Computed properties of Pd6SnSb2 (P-62m)

The starting structure is a calculated one from the Alexandria database (agm003493691).

The geometry is from r2SCAN (our DFT code, 500 eV cutoff) under symmetry constraints. Single-point runs followed with the hybrid HSE06 (our DFT code). Values from PBEsol (our DFT code) and the machine-learned potential PET-OMat-S follow a separate relaxation.

Computing times, on virtual CPUs of a shared AMD EPYC server
Method | k-points | One run
r2SCAN (our DFT code) | 5×5×10 | 71 s on 1 CPU
r2SCAN (VASP) | 5×5×10 | not given
PBEsol (our DFT code) | 5×5×10 | 44 s on 1 CPU
MS-PBEl (VASP) | 5×5×10 | not given
r2SCAN+SOC (our DFT code) | 5×5×10 | 72 s on 4 CPUs
HSE06 (our DFT code) | 5×5×10 | 98 s on 8 CPUs
PET-OMat-S | n/a | under 1 s on 1 CPU
One run is the wall time to compute the 9-atom cell from scratch, at fixed geometry with those k-points, plus any analysis of its bands, orbitals and charges, which differs between methods.

HSE06 tends to make a metal's bands too wide and its moments too large, so a GGA is often nearer to measurement. The density of states is a broadened average over interpolated bands, and can be 20% or more from the value at the Fermi level itself.

data_Pd6SnSb2
_symmetry_space_group_name_H-M 'P-62m'
_symmetry_Int_Tables_number 189
_cell_length_a 7.473
_cell_length_b 7.473
_cell_length_c 3.196
_cell_angle_alpha 90
_cell_angle_beta 90
_cell_angle_gamma 120
loop_
_atom_site_label
_atom_site_fract_x
_atom_site_fract_y
_atom_site_fract_z
Pd1 0 0.3706 0
Pd2 0 0.7047 0.5
Sn1 0 0 0
Sb1 0.3333 0.6667 0.5

Property | Method and value
Formation energy (eV/atom) | r2SCAN gives −0.460, PBEsol gives −0.487, PET-OMat-S gives −0.473
Volume per atom (Å³) | r2SCAN gives 17.17, PBEsol gives 16.74, PET-OMat-S gives 17.62
Bulk modulus (GPa) | PBEsol gives 155, PET-OMat-S gives 129
Density of states at E_F (states/eV per atom) | r2SCAN gives 0.36, HSE06 gives 0.29, PBEsol gives 0.35
Highest phonon at Γ (cm⁻¹) | PBEsol gives 200, PET-OMat-S gives 193

It has no band gap in r2SCAN. It has none in HSE06 either.

At 0 K, PBEsol finds no imaginary vibration at the zone centre.